Relaxed structures: HfZrO4

Sheets with different numbers of (100) layers were taken from layered HfZrO4, stacked as in the bulk. Indices refer to the conventional cell of the ordered crystal (C2/m). On the hexagonal axes of the simpler crystal in which Zr and Hf aren't told apart, (100) is of the type {0001}. Each sheet stands free in vacuum, and its atoms and in-plane lattice relaxed.

HfZrO4 (C2/m), relaxed in PBE+D3(BJ) (VASP):
{"group": "C2/m", "cell": {"a": 10.784, "b": 3.246, "c": 5.624, "beta": 121.33}, "sites": [["Hf", "2d", 0, 0.5, 0.5], ["O", "4i", 0.1047, 0.5, 0.2737], ["O", "4i", 0.1049, 0, 0.7687], ["Zr", "2a", 0, 0, 0]]}

HfZrO4 (C2/m), relaxed in rev-vdW-DF2 (CP2K):
{"group": "C2/m", "cell": {"a": 10.701, "b": 3.25, "c": 5.631, "beta": 121.7}, "sites": [["Hf", "2d", 0, 0.5, 0.5], ["O", "4i", 0.1053, 0.5, 0.2763], ["O", "4i", 0.1054, 0, 0.7676], ["Zr", "2a", 0, 0, 0]]}

A sheet of HfZrO4 (C2/m), 1 layer, relaxed in PBE+D3(BJ) (VASP):
6
Lattice="5.6283 0 0 0 3.2486 0 0 0 14.9335" pbc="T T F"
O 1.89 0 6.498
O 4.676 1.624 6.499
Zr 0 0 7.467
Hf 2.814 1.624 7.467
O 3.738 0 8.435
O 0.953 1.624 8.434

A sheet of HfZrO4 (C2/m), 1 layer, relaxed in rev-vdW-DF2 (CP2K):
6
Lattice="5.6319 0 0 0 3.2503 0 0 0 14.9335" pbc="T T F"
O 1.9 0 6.512
O 4.67 1.625 6.51
Zr 0 0 7.467
Hf 2.816 1.625 7.467
O 3.732 0 8.421
O 0.962 1.625 8.423

A sheet of HfZrO4 (C2/m), 2 layers, relaxed in PBE+D3(BJ) (VASP):
12
Lattice="5.6253 0 0 0 3.2472 0 0 0 19.5394" pbc="T T F"
O 1.902 0 6.459
O 4.693 1.624 6.466
Zr 0.016 0 7.441
Hf 2.828 1.624 7.42
O 3.748 0 8.395
O 0.972 1.624 8.398
O 1.852 0 11.141
O 4.702 1.624 11.144
Hf 5.621 0 12.119
Zr 2.809 1.624 12.098
O 3.757 0 13.074
O 0.922 1.624 13.081

A sheet of HfZrO4 (C2/m), 2 layers, relaxed in rev-vdW-DF2 (CP2K):
12
Lattice="5.6301 0 0 0 3.2501 0 0 0 19.5394" pbc="T T F"
O 1.93 0 6.514
O 4.703 1.625 6.517
Zr 0.033 0 7.481
Hf 2.848 1.625 7.465
O 3.759 0 8.429
O 0.998 1.625 8.434
O 1.829 0 11.106
O 4.698 1.625 11.111
Hf 5.609 0 12.075
Zr 2.794 1.625 12.058
O 3.754 0 13.022
O 0.897 1.625 13.025
